Relaxed structures: InAlPAs

One point defect at a time was put into InAlPAs: Al-on-P antisite (next to 1 Al and 3 In); Al-on-As antisite (next to 3 Al and 1 In). The perfect cell has 32 atoms. Its lattice was held, and the atoms relaxed.

A neutral Al-on-P antisite (next to 1 Al and 3 In) in InAlPAs (R3m), 32-atom cell, spin-polarized, relaxed in r2SCAN (VASP):
{"group": "R3m", "cell": {"a": 8.181, "c": 40.18}, "sites": [["Al", "3a", 0, 0, 0.0044], ["Al", "3a", 0, 0, 0.7426], ["Al", "3a", 0, 0, 0.8039], ["Al", "9b", 0.0006, 0.5003, 0.7474], ["Al", "9b", 0.0019, 0.501, 0.004], ["As", "3a", 0, 0, 0.3188], ["As", "3a", 0, 0, 0.5605], ["As", "9b", 0.0003, 0.5002, 0.3186], ["As", "9b", 0.1684, 0.3367, 0.8955], ["In", "3a", 0, 0, 0.2547], ["In", "3a", 0, 0, 0.4952], ["In", "9b", 0.0014, 0.5007, 0.2532], ["In", "9b", 0.1689, 0.3377, 0.8311], ["P", "3a", 0, 0, 0.0635], ["P", "9b", 0.0013, 0.5007, 0.8065], ["P", "9b", 0.0044, 0.5022, 0.0625]]}

A neutral Al-on-P antisite (next to 1 Al and 3 In) in InAlPAs (R3m), 32-atom cell, spin-polarized, relaxed in PBEsol (GPAW):
{"group": "R3m", "cell": {"a": 8.166, "c": 40.032}, "sites": [["Al", "3a", 0, 0, 0.1961], ["Al", "3a", 0, 0, 0.2577], ["Al", "3a", 0, 0, 0.9956], ["Al", "9b", 0.167, 0.334, 0.5859], ["Al", "9b", 0.1676, 0.3352, 0.3294], ["As", "3a", 0, 0, 0.4395], ["As", "3a", 0, 0, 0.6813], ["As", "9b", 0.0035, 0.5018, 0.4379], ["As", "9b", 0.1668, 0.3337, 0.0149], ["In", "3a", 0, 0, 0.5047], ["In", "3a", 0, 0, 0.7454], ["In", "9b", 0.0045, 0.5023, 0.5023], ["In", "9b", 0.1673, 0.3346, 0.0803], ["P", "3a", 0, 0, 0.9363], ["P", "9b", 0.1673, 0.3347, 0.5265], ["P", "9b", 0.169, 0.338, 0.2706]]}

A neutral Al-on-As antisite (next to 3 Al and 1 In) in InAlPAs (R3m), 32-atom cell, relaxed in r2SCAN (VASP):
{"group": "R3m", "cell": {"a": 8.181, "c": 40.18}, "sites": [["Al", "3a", 0, 0, 0.0049], ["Al", "3a", 0, 0, 0.3171], ["Al", "3a", 0, 0, 0.7491], ["Al", "9b", 0.0002, 0.5001, 0.7478], ["Al", "9b", 0.1721, 0.3443, 0.3397], ["As", "3a", 0, 0, 0.5607], ["As", "9b", 0.1677, 0.3355, 0.6512], ["As", "9b", 0.1677, 0.3355, 0.8929], ["In", "3a", 0, 0, 0.2534], ["In", "3a", 0, 0, 0.4953], ["In", "9b", 0.0006, 0.5003, 0.495], ["In", "9b", 0.1679, 0.3358, 0.5853], ["P", "3a", 0, 0, 0.0638], ["P", "3a", 0, 0, 0.8068], ["P", "9b", 0.1667, 0.3334, 0.1396], ["P", "9b", 0.1684, 0.3367, 0.3982]]}

A neutral Al-on-As antisite (next to 3 Al and 1 In) in InAlPAs (R3m), 32-atom cell, relaxed in PBEsol (GPAW):
{"group": "R3m", "cell": {"a": 8.166, "c": 40.032}, "sites": [["Al", "3a", 0, 0, 0.2508], ["Al", "3a", 0, 0, 0.6827], ["Al", "3a", 0, 0, 0.9952], ["Al", "9b", 0.0109, 0.5054, 0.9937], ["Al", "9b", 0.1667, 0.3335, 0.5856], ["As", "3a", 0, 0, 0.4394], ["As", "9b", 0.0021, 0.501, 0.6825], ["As", "9b", 0.003, 0.5015, 0.4404], ["In", "3a", 0, 0, 0.5047], ["In", "3a", 0, 0, 0.7464], ["In", "9b", 0.0026, 0.5013, 0.7482], ["In", "9b", 0.1669, 0.3337, 0.8384], ["P", "3a", 0, 0, 0.1928], ["P", "3a", 0, 0, 0.9361], ["P", "9b", 0.0001, 0.5, 0.1935], ["P", "9b", 0.0036, 0.5018, 0.9349]]}
